Orthorhombic BiTaNbGe2Sb from first principles

BiTaNbGe2Sb was built from BiNb2Ge2Sb (P4mm; itself made from TiGeSb by substitution) by replacing 50% of the Nb by Ta in an ordered pattern.

Method
The geometry is from PBEsol (GPAW, 550 eV cutoff) under symmetry constraints. Values from the machine-learned potential PET-OMat-S follow a separate relaxation.

Computing times, on virtual CPUs of a shared server
Method | k-points | One run
PBEsol (GPAW) | 6×6×6 | 7.2 min on 8 CPUs
r2SCAN (VASP) | 6×6×6 | not given
PET-OMat-S | n/a | under 1 s on 1 CPU
One run is the wall time to compute the 12-atom cell from scratch, at fixed geometry with those k-points, plus any analysis of its bands, orbitals and charges, which differs between methods.

The density of states is a broadened average over interpolated bands, and can be 20% or more from the value at the Fermi level itself. The k-mesh alone can make changes of about 3% in the density of states, so its trend here is hardly resolved.

Structure
The crystal is orthorhombic (Imm2). Its primitive cell in extended XYZ format, in Å:
12
Lattice="-3.7445 0 -3.7445 3.7445 0 -3.7445 0 -8.248 3.7445" pbc="T T T"
Ge 1.873 -8.243 0.001
Ge -1.873 -8.243 -0.001
Ge -0.001 -8.243 -1.873
Ge 0.001 -8.243 1.873
Ta 0 -6.248 0
Ta -1.872 -1.973 -1.872
Nb 0 -6.245 -3.745
Nb 1.872 -1.978 -1.872
Sb 1.872 -5.107 -1.872
Sb -1.872 -5.112 -1.872
Bi 0 -3.17 0
Bi 0 -3.178 -3.745

Stability
At 0 K, PET-OMat-S finds no imaginary vibration in a supercell of 48 atoms.

Properties
Formation energy (eV/atom): PBEsol gives −0.234, PET-OMat-S gives −0.132
Volume per atom (Å³): PBEsol gives 19.27, PET-OMat-S gives 20.14
Bulk modulus (GPa): PET-OMat-S gives 118
Density of states within 0.4 eV of E_F (states/eV per atom): PBEsol gives 0.31

It has no band gap in PBEsol, and the states at the Fermi level are mainly Nb d and Ta d.